Relaxed structures: Ta2VOs

One point defect at a time was put into Ta2VOs: Ta vacancy; V-on-Ta antisite; Os vacancy. The perfect cell has 32 atoms. Its lattice was held, and the atoms relaxed.

Ta2VOs (Fm-3m), relaxed in PBE (GPAW):
{"group": "Fm-3m", "cell": {"a": 6.337}, "sites": [["Os", "4b", 0, 0, 0.5], ["Ta", "8c", 0.25, 0.25, 0.25], ["V", "4a", 0, 0, 0]]}

A neutral Ta vacancy in Ta2VOs (Fm-3m), 32-atom cell, relaxed in PBE (GPAW):
{"group": "F-43m", "cell": {"a": 12.674}, "sites": [["Os", "16e", 0.1259, 0.1259, 0.3741], ["Os", "16e", 0.1268, 0.1268, 0.8732], ["Ta", "4b", 0, 0, 0.5], ["Ta", "4c", 0.25, 0.25, 0.25], ["Ta", "4d", 0.25, 0.25, 0.75], ["Ta", "24f", 0, 0, 0.248], ["Ta", "24g", 0.0006, 0.25, 0.25], ["V", "16e", 0.1202, 0.1202, 0.1202], ["V", "16e", 0.1238, 0.1238, 0.6238]]}

A neutral V-on-Ta antisite in Ta2VOs (Fm-3m), 32-atom cell, relaxed in PBE (GPAW):
{"group": "F-43m", "cell": {"a": 12.674}, "sites": [["Os", "16e", 0.1242, 0.3758, 0.6242], ["Os", "16e", 0.1252, 0.1252, 0.3748], ["Ta", "4b", 0, 0, 0.5], ["Ta", "4c", 0.25, 0.25, 0.25], ["Ta", "4d", 0.25, 0.25, 0.75], ["Ta", "24f", 0, 0, 0.2487], ["Ta", "24g", 0.0001, 0.25, 0.75], ["V", "4a", 0, 0, 0], ["V", "16e", 0.1231, 0.1231, 0.1231], ["V", "16e", 0.1249, 0.1249, 0.6249]]}

A neutral Os vacancy in Ta2VOs (Fm-3m), 32-atom cell, relaxed in PBE (GPAW):
{"group": "Fm-3m", "cell": {"a": 12.674}, "sites": [["Os", "4a", 0, 0, 0], ["Os", "24d", 0, 0.25, 0.25], ["Ta", "32f", 0.1218, 0.1218, 0.3782], ["Ta", "32f", 0.1258, 0.1258, 0.1258], ["V", "8c", 0.25, 0.25, 0.25], ["V", "24e", 0, 0, 0.2476]]}
